Relaxed structures: In2Al5P2As5

One point defect at a time was put into In2Al5P2As5: P vacancy (next to 4 Al); As vacancy (site 4 of 5); In interstitial. The perfect cell has 42 atoms. Its lattice was held, and the atoms relaxed.

A neutral P vacancy (next to 4 Al) in In2Al5P2As5 (Cm), 42-atom cell, spin-polarized, relaxed in r2SCAN:
41
Lattice="-3.7119 0 9.2323 8.8227 -6.0757 0.0028 8.8227 6.0757 0.0028" pbc="T T T"
Al 8.884 -2.015 0.133
Al 8.884 2.015 0.133
Al 0.087 0 0.568
P 4.622 0 1.027
P 13.478 -2.011 1.091
P 13.478 2.011 1.091
Al 3.36 -2.043 1.384
Al 12.187 0 1.445
Al 3.36 2.043 1.384
P 7.844 -1.99 2.295
P 7.844 1.99 2.295
Al 6.485 0 2.533
Al 6.484 -3.935 2.587
Al 6.484 3.935 2.587
Al 0.753 0 3.474
As 2.234 -2.021 3.571
As 2.234 2.021 3.571
As 11.095 0 3.67
Al 9.685 -2.022 3.856
Al 9.685 2.022 3.856
As 5.433 -4.048 4.8
As 5.441 0 4.771
As 5.433 4.048 4.8
Al 4.092 -2.004 5.203
Al 4.092 2.004 5.203
Al 12.959 0 5.319
As 0.016 0 5.906
As 8.873 -2.035 6.162
As 8.873 2.035 6.162
In 7.33 -4.081 6.611
In 7.335 0 6.596
In 7.33 4.081 6.611
As 3.478 -2.012 7.58
As 3.478 2.012 7.58
In 1.842 0 7.839
As 12.425 0 7.785
In 10.766 -1.993 7.961
In 10.766 1.993 7.961
As 6.528 -4.06 9.127
As 6.561 0 9.117
As 6.528 4.06 9.127

A neutral P vacancy (next to 4 Al) in In2Al5P2As5 (Cm), 42-atom cell, spin-polarized, relaxed in PBEsol:
41
Lattice="-3.7015 0 9.2062 8.8046 -6.0693 0.0055 8.8046 6.0693 0.0055" pbc="T T T"
Al 8.872 -2.015 0.142
Al 8.872 2.015 0.142
Al 0.062 0 0.606
P 4.618 0 1.011
P 13.46 -2.005 1.09
P 13.46 2.005 1.09
Al 3.366 -2.04 1.384
Al 12.173 0 1.45
Al 3.366 2.04 1.384
P 7.823 -1.996 2.291
P 7.823 1.996 2.291
Al 6.475 0 2.518
Al 6.506 -3.977 2.566
Al 6.506 3.977 2.566
Al 0.724 0 3.452
As 2.219 -2.011 3.561
As 2.219 2.011 3.561
As 11.069 0 3.672
Al 9.66 -2.021 3.844
Al 9.66 2.021 3.844
As 5.425 -4.049 4.775
As 5.433 0 4.755
As 5.425 4.049 4.775
Al 4.084 -2.003 5.184
Al 4.084 2.003 5.184
Al 12.932 0 5.321
As 0.011 0 5.885
As 8.848 -2.04 6.154
As 8.848 2.04 6.154
In 7.303 -4.083 6.6
In 7.32 0 6.58
In 7.303 4.083 6.6
As 3.475 -2.014 7.561
As 3.475 2.014 7.561
In 1.845 0 7.806
As 12.409 0 7.786
In 10.745 -1.988 7.94
In 10.745 1.988 7.94
As 6.513 -4.068 9.115
As 6.556 0 9.097
As 6.513 4.068 9.115

A neutral As vacancy (site 4 of 5) in In2Al5P2As5 (Cm), 42-atom cell, spin-polarized, relaxed in r2SCAN:
41
Lattice="-3.7119 0 9.2323 8.8227 -6.0757 0.0028 8.8227 6.0757 0.0028" pbc="T T T"
Al 0.016 0 0.025
As 10.326 0 0.066
Al 8.895 -2.005 0.163
Al 8.895 2.005 0.163
P 13.446 -2.012 1.137
P 4.647 0 1.107
P 13.446 2.012 1.137
Al 3.361 -2.023 1.389
Al 3.361 2.023 1.389
Al 12.178 0 1.82
P 16.635 0 2.227
P 7.842 -2.005 2.31
P 7.842 2.005 2.31
Al 6.519 -4.031 2.565
Al 6.509 0 2.613
Al 6.519 4.031 2.565
As 2.259 -2.03 3.6
As 2.259 2.03 3.6
Al 9.699 -2.011 3.828
Al 0.827 0 3.791
Al 9.699 2.011 3.828
As 5.419 -4.054 4.76
Al 12.808 0 4.821
As 5.419 4.054 4.76
As 5.468 0 4.863
Al 4.121 -2.021 5.23
Al 4.121 2.021 5.23
As 8.885 -2.01 6.122
As 0.046 0 6.112
As 8.885 2.01 6.122
In 7.309 -4.059 6.576
In 7.309 4.059 6.576
In 7.353 0 6.724
As 12.298 0 7.368
As 3.489 -2.036 7.613
As 3.489 2.036 7.613
In 10.727 -1.987 7.985
In 1.91 0 7.961
In 10.727 1.987 7.985
As 6.534 -4.051 9.091
As 6.534 4.051 9.091

A neutral As vacancy (site 4 of 5) in In2Al5P2As5 (Cm), 42-atom cell, spin-polarized, relaxed in PBEsol:
41
Lattice="-3.7015 0 9.2062 8.8046 -6.0693 0.0055 8.8046 6.0693 0.0055" pbc="T T T"
Al 0.017 0 0.013
As 10.315 0 0.082
Al 8.879 -2.001 0.172
Al 8.879 2.001 0.172
P 13.42 -2.003 1.142
P 4.64 0 1.105
P 13.42 2.003 1.142
Al 3.364 -2.023 1.391
Al 3.364 2.023 1.391
Al 12.154 0 1.842
P 16.597 0 2.214
P 7.83 -1.997 2.315
P 7.83 1.997 2.315
Al 6.514 -4.026 2.562
Al 6.498 0 2.609
Al 6.514 4.026 2.562
As 2.244 -2.044 3.591
As 2.244 2.044 3.591
Al 9.711 -1.945 3.807
Al 0.822 0 3.767
Al 9.711 1.945 3.807
As 5.398 -4.058 4.748
As 5.398 4.058 4.748
Al 12.744 0 4.792
As 5.458 0 4.861
Al 4.107 -2.021 5.217
Al 4.107 2.021 5.217
As 8.869 -2.007 6.102
As 0.05 0 6.093
As 8.869 2.007 6.102
In 7.293 -4.056 6.554
In 7.293 4.056 6.554
In 7.343 0 6.718
As 12.271 0 7.335
As 3.478 -2.039 7.602
As 3.478 2.039 7.602
In 1.911 0 7.941
In 10.7 -1.978 7.97
In 10.7 1.978 7.97
As 6.529 -4.045 9.066
As 6.529 4.045 9.066

A neutral In interstitial in In2Al5P2As5 (Cm), 42-atom cell, relaxed in r2SCAN:
43
Lattice="-3.7119 0 9.2323 8.8227 -6.0757 0.0028 8.8227 6.0757 0.0028" pbc="T T T"
As 10.275 -0.047 0.017
Al 8.955 -2.09 0.198
Al 0.097 -0.047 0.176
Al 8.955 1.996 0.198
P 4.677 -0.047 1.012
P 13.541 -2.137 1.143
P 13.541 2.043 1.143
Al 3.41 -2.052 1.426
Al 3.41 1.958 1.426
Al 12.271 -0.047 1.532
P 7.86 -2.073 2.299
P 7.86 1.978 2.299
P 7.848 6.029 2.307
Al 6.574 -0.047 2.429
Al 6.566 -4.089 2.61
Al 6.566 3.995 2.61
As 2.221 -2.094 3.59
As 2.221 2 3.59
As 11.119 -0.047 3.696
Al 9.686 -2.038 3.844
Al 0.866 -0.047 3.825
Al 9.686 1.943 3.844
As 5.253 -0.047 4.451
As 5.484 -4.108 4.81
As 5.484 4.014 4.81
Al 4.122 -2.105 5.114
Al 4.122 2.011 5.114
Al 12.989 -0.047 5.28
As 0.048 -0.047 6.107
As 8.873 -2.058 6.154
As 8.873 1.964 6.154
In 6.891 -0.047 6.421
In 7.346 -4.094 6.637
In 7.346 3.999 6.637
As 3.71 -1.909 7.522
As 3.71 1.814 7.522
As 12.348 -0.047 7.643
In 1.918 -0.047 7.89
In 10.944 -2.325 7.983
In 10.944 2.23 7.983
In 9.21 -0.047 8.084
As 6.593 -4.109 9.135
As 6.593 4.015 9.135

A neutral In interstitial in In2Al5P2As5 (Cm), 42-atom cell, relaxed in PBEsol:
43
Lattice="-3.7015 0 9.2062 8.8046 -6.0693 0.0055 8.8046 6.0693 0.0055" pbc="T T T"
Al 8.957 -2.088 0.216
Al 0.085 -0.047 0.181
Al 8.957 1.994 0.216
P 4.662 -0.047 1.02
P 13.504 -2.121 1.118
P 13.504 2.027 1.118
Al 3.412 -2.056 1.425
Al 3.412 1.961 1.425
Al 12.243 -0.047 1.556
P 7.827 -2.075 2.296
P 7.827 1.981 2.296
P 7.813 6.022 2.303
Al 6.567 -0.047 2.418
Al 6.545 -4.09 2.587
Al 6.545 3.996 2.587
As 2.206 -2.092 3.58
As 2.206 1.998 3.58
As 11.06 -0.047 3.697
Al 9.644 -2.046 3.839
Al 0.854 -0.047 3.802
Al 9.644 1.952 3.839
As 5.267 -0.047 4.466
As 5.464 -4.111 4.789
As 5.464 4.016 4.789
Al 4.116 -2.104 5.093
Al 4.116 2.01 5.093
Al 12.943 -0.047 5.268
As 0.042 -0.047 6.092
As 8.848 -2.055 6.161
As 8.848 1.96 6.161
In 6.938 -0.047 6.414
In 7.319 -4.092 6.62
In 7.319 3.998 6.62
As 3.741 -1.864 7.504
As 3.741 1.77 7.504
As 12.294 -0.047 7.63
In 10.939 -2.379 7.946
In 1.905 -0.047 7.878
In 10.939 2.285 7.946
In 9.288 -0.047 8.105
As 6.581 -4.114 9.116
As 6.581 4.019 9.116
As 6.579 -0.047 9.186
